Relaxed structures: Co2FeAl

The amount of V in Co2FeAl was varied, by putting it in place of one Al atom in cells of 32 and 16 atoms. In each cell the atoms and the lattice relaxed.

V substituting for Al in Co2FeAl (Fm-3m), 12.5% V, spin-polarized, relaxed in PBEsol:
{"group": "Fm-3m", "cell": {"a": 11.265}, "sites": [["Al", "4a", 0, 0, 0], ["Al", "24d", 0, 0.25, 0.25], ["Co", "32f", 0.1235, 0.1235, 0.3765], ["Co", "32f", 0.1254, 0.1254, 0.1254], ["Fe", "8c", 0.25, 0.25, 0.25], ["Fe", "24e", 0, 0, 0.2485], ["V", "4b", 0, 0, 0.5]]}

V substituting for Al in Co2FeAl (Fm-3m), 25% V, spin-polarized, relaxed in PBEsol:
{"group": "Pm-3m", "cell": {"a": 5.633}, "sites": [["Al", "3d", 0, 0, 0.5], ["Co", "8g", 0.2513, 0.2513, 0.2513], ["Fe", "1a", 0, 0, 0], ["Fe", "3c", 0, 0.5, 0.5], ["V", "1b", 0.5, 0.5, 0.5]]}
